Computed properties of Hf2RhGa (P4/mmm)

Hf2RhGa was modelled from Hf2RhZn (P4/mmm) by replacing Zn by Ga.

Method
Structure relaxed by r2SCAN in our DFT code. Also run on that structure: the hybrid HSE06 (our DFT code). Relaxed separately: PBEsol (our DFT code) and the machine-learned potential PET-OMAD-S.

Computing times, on virtual CPUs of a shared AMD EPYC server
Method | k-points | One run
r2SCAN (our DFT code) | 12×12×6 | 52 s on 1 CPU
r2SCAN (VASP) | 12×12×6 | not given
PBEsol (our DFT code) | 12×12×6 | 75 s on 1 CPU
r2SCAN+SOC (our DFT code) | 12×12×6 | 66 s on 2 CPUs
HSE06 (our DFT code) | 10×10×5 | 46 s on 4 CPUs
HISS (our DFT code) | 10×10×5 | 48 s on 4 CPUs
PET-OMAD-S | n/a | under 1 s on 1 CPU
PBEsol+DMFT (w2dynamics) | 16×16×8 | not given
One run is the wall time to compute the 4-atom cell from scratch, at fixed geometry with those k-points, plus any analysis of its bands, orbitals and charges, which differs between methods. DMFT's k-points and times are for primitive cells, which can have fewer atoms, and one run covers its bands and all the iterations of its loop.

A machine-learned potential finds that this structure, once disturbed, distorts and gains at least 6 meV per atom. The Fermi velocity is from interpolated bands, which at times puts it 10 to 20% too low. HSE06 tends to make a metal's bands too wide and its moments too large, so a GGA is often nearer to measurement. The density of states is a broadened average over interpolated bands, and can be 20% or more from the value at the Fermi level itself.

Structure
{"space_group": "P4/mmm (No. 123)", "abc_angstrom": [3.38, 3.38, 6.192], "angles": [90, 90, 90], "sites": [["Ga", "1d", 0.5, 0.5, 0.5], ["Rh", "1c", 0.5, 0.5, 0], ["Hf", "2g", 0, 0, 0.2437]]}

Stability
At 0 K, PBEsol finds almost no stiffness against one strain.

Properties
Property | Method and value
Formation energy (eV/atom) | r2SCAN gives −0.606, PBEsol gives −0.588, PET-OMAD-S gives −0.594
Volume per atom (Å³) | r2SCAN gives 17.68, PBEsol gives 17.34, PET-OMAD-S gives 17.36
Density of states at E_F (states/eV per atom) | r2SCAN gives 0.79, HSE06 gives 0.65, PBEsol gives 0.81
Highest phonon at Γ (cm⁻¹) | PBEsol gives 174, PET-OMAD-S gives 181
Mean Fermi velocity (10⁵ m/s) | r2SCAN gives 4.2, HSE06 gives 4.8, PBEsol gives 4.1

It has no band gap in r2SCAN. It has none in HSE06 or HISS either. Dynamical mean-field theory (PBEsol+DMFT in w2dynamics; U = 4.5 eV and J = 0.67 eV on Rh d) describes the paramagnet at 600 K. Such results depend on U and J. The paramagnet is a Fermi liquid. It has a mass enhancement of 1.0 and no large unscreened d moment.